Computed properties of Ta2PdLi (Pmmm)

Ta2PdLi was modelled from Ta2AuAg (Pmmm; itself made from TaAu by substitution) by replacing Ag by Li, then replacing Au by Pd.

PBE: plane-wave DFT (GPAW), gave the structure
PET-OMat-S: machine-learned potential, relaxed for itself

Computing times, on virtual CPUs of a shared server
Method | k-points | One run
PBE (GPAW) | 14×9×7 | 86 s on 2 CPUs
PET-OMat-S | n/a | under 1 s on 1 CPU
One run is the wall time to compute the 4-atom cell from scratch, at fixed geometry with those k-points, plus any analysis of its bands, orbitals and charges, which differs between methods.

A machine-learned potential finds that this structure, once disturbed, distorts and gains at least 53 meV per atom. The density of states is a broadened average over interpolated bands, and can be 20% or more from the value at the Fermi level itself. The Fermi velocity is from interpolated bands, which at times puts it 10 to 20% too low.

The crystal is orthorhombic (Pmmm). Its primitive cell in POSCAR format:
Ta2PdLi
1.0
2.8052 0 0
0 4.1966 0
0 0 5.504
Li Ta Pd
1 2 1
Direct
0 0 0.5
0.5 0.5 0.2496
0.5 0.5 0.7504
0 0 0

At 0 K, PET-OMat-S finds it unstable against strain. In PBE it is unstable against its elements.

Property | Method and value
Formation energy (eV/atom) | PBE gives 0.121, PET-OMat-S gives 0.109
Volume per atom (Å³) | PBE gives 16.20, PET-OMat-S gives 16.13
Density of states at E_F (states/eV per atom) | PBE gives 0.73
Mean Fermi velocity (10⁵ m/s) | PBE gives 4.6

It has no band gap in PBE, and the states at the Fermi level are mainly Ta d.